Relaxed structures: Cd3STe2

In Cd3STe2, every Cd atom was replaced by Zn or Hg. Each began in the structure of Cd3STe2, and the atoms and the lattice relaxed within its symmetry.

Cd3STe2 (P3m1), relaxed in PBEsol (GPAW):
{"group": "P3m1", "cell": {"a": 4.42, "c": 10.853}, "sites": [["Cd", "1a", 0, 0, 0.0209], ["Cd", "1b", "1/3", "2/3", 0.3117], ["Cd", "1c", "2/3", "1/3", 0.6655], ["S", "1b", "1/3", "2/3", 0.0799], ["Te", "1a", 0, 0, 0.7627], ["Te", "1c", "2/3", "1/3", 0.4094]]}

Hg3STe2 (P3m1), held on the lattice of Cd3STe2, relaxed in PBEsol (GPAW):
{"group": "P3m1", "cell": {"a": 4.42, "c": 10.852}, "sites": [["Hg", "1a", 0, 0, 0.0204], ["Hg", "1b", "1/3", "2/3", 0.3126], ["Hg", "1c", "2/3", "1/3", 0.6647], ["S", "1b", "1/3", "2/3", 0.0797], ["Te", "1a", 0, 0, 0.7624], ["Te", "1c", "2/3", "1/3", 0.4102]]}
